Trigonal Ba2SrTiMoO8 from first principles

Ba2SrTiMoO8 was derived from Ba3TiMoO8 (R3m; itself made from Ba3Nb2O8 by substitution) by replacing 33.3% of the Ba by Sr in an ordered pattern.

How was it computed?
PBEsol: plane-wave DFT (GPAW), gave the structure
HSE06: hybrid DFT (VASP), at the PBEsol geometry
PET-MAD-S 1.6: machine-learned potential, relaxed for itself

Computing times, on virtual CPUs of a shared server
Method | k-points | One run
PBEsol (GPAW) | 6×6×6 | 3.8 min on 8 CPUs
mBJ (VASP) | 6×6×6 | not given
HSE06 (VASP) | 3×3×3 | not given
PET-MAD-S 1.6 | n/a | under 1 s on 1 CPU
One run is the wall time to compute the 13-atom cell from scratch, at fixed geometry with those k-points, plus any analysis of its bands, orbitals and charges, which differs between methods.

A machine-learned potential finds that this structure, once disturbed, distorts and gains at least 7 meV per atom.

Where are the atoms?
data_Ba2SrTiMoO8
_symmetry_space_group_name_H-M 'R3m'
_symmetry_Int_Tables_number 160
_cell_length_a 5.862
_cell_length_b 5.862
_cell_length_c 21.139
_cell_angle_alpha 90
_cell_angle_beta 90
_cell_angle_gamma 120
loop_
_atom_site_label
_atom_site_fract_x
_atom_site_fract_y
_atom_site_fract_z
O1 0.1687 0.3375 0.0991
O2 0.5013 0.0026 0.234
O3 0 0 0.3231
O4 0 0 0.6825
Ti1 0 0 0.5977
Mo1 0 0 0.4054
Sr1 0 0 0.9853
Ba1 0 0 0.8025
Ba2 0 0 0.2041

What does the calculation predict?
Band gap (eV): PBEsol gives 2.85, HSE06 gives 4.25
Formation energy (eV/atom): PBEsol gives −2.802
Volume per atom (Å³): PBEsol gives 16.13, PET-MAD-S 1.6 gives 16.44

In PBEsol the gap is indirect; the valence edge is mainly O p; the conduction edge is mainly Mo d and O p.

What is known of its stability?
At 0 K, PET-MAD-S 1.6 finds it unstable, with imaginary vibration at the zone centre (down to 85i cm⁻¹).